Ag7VO6 (R3)

The starting structure is that of Li7SbO6 (R3), with Sb replaced by V, and Li replaced by Ag.

VASP relaxed the atoms and the lattice in PBE+U, with PBE PAW potentials (O, V_pv, Ag), a 520 eV cutoff, Gaussian smearing of 0.05 eV, U = 3.25 eV on V d and 4×4×4 k-points along the computed cell's own vectors. r2SCAN was run once at that geometry, with no U, from the same starting spins. The spins are collinear and spin–orbit coupling is left out, so no moment has an orbital part. An atom's moment is the part within a sphere round it, so the atoms' moments needn't add up to the cell's.

Computing times, on virtual CPUs of a shared Intel Xeon server
Method | k-points | Work | Runs | Total CPU time
PBE+U (VASP) | 4×4×4 | 1 cell of 14 atoms, relaxed | 7 | 5.4 h
r2SCAN (VASP) | 4×4×4 | 1 cell of 14 atoms, fixed geometry | 1 | 24 min
A total includes any relaxation, mostly from another method's geometry, and further runs for band edges, spin states, other properties or references, whose cells and meshes can differ.

The atoms moved far, or the cell changed much in shape, as it relaxed. So its bonds may not be those of the starting structure. The PBE+U formation energy is against the pure elements, each relaxed by the same method but with no U on V. It includes the fitted corrections of Wang et al. (2021) that the Materials Project uses: −0.687 eV for each O and −1.700 eV for each V. In a test on known compounds, such values lay typically 0.05 eV per atom from measured enthalpies, and over 0.18 in one case of ten. It doesn't show whether the crystal is stable against other compounds.

The crystal is trigonal, R3 (No. 146, hexagonal axes), with a = 6.606 Å, c = 17.487 Å. These and the sites are of the conventional cell, and the computed one has 14 atoms.

Element | Site | Position | Spin moment in PBE+U (μB) | Spin moment in r2SCAN (μB)
O | 9b | 0.6331, 0.0887, 0.2399 | 0.00 | 0.00
O | 9b | 0.0379, 0.2602, 0.0355 | 0.00 | 0.00
V | 3a | 0, 0, 0.9845 | 0.00 | 0.00
Ag | 3a | 0, 0, 0.3650 | 0.00 | 0.00
Ag | 9b | 0.1450, 0.3832, 0.2525 | 0.00 | 0.00
Ag | 9b | 0.3613, 0.1864, 0.1322 | 0.00 | 0.00

Net spin moment of the 14-atom cell: PBE+U gives 0.00 μB, r2SCAN gives 0.01 μB
Formation energy: PBE+U gives −0.720 eV/atom
Volume: PBE+U gives 15.74 Å³ per atom

In PBE+U the state given has no atom with a moment of 0.1 μB or more, and a gap at the computed k-points. Its spins started with sizes of 3 μB on V. The crystal was first relaxed from a start with parallel spins, and two other patterns of signs were then tried at that geometry. Both ended with much the same moments as the first. An order that wasn't tried may lie lower. The relaxation kept the symmetry of the atoms and their starting spins. Any distortions of under 0.02 Å were then averaged out.